Relaxed structures: CoBr2

In CoBr2, every Co atom was replaced by Fe or Sn. Each began in the structure of CoBr2, and the atoms and the lattice relaxed within its symmetry.

CoBr2 (P-3m1), spin-polarized, relaxed in rev-vdW-DF2 (VASP):
{"group": "P-3m1", "cell": {"a": 3.679, "c": 6.042}, "sites": [["Br", "2d", "1/3", "2/3", 0.2377], ["Co", "1a", 0, 0, 0]]}
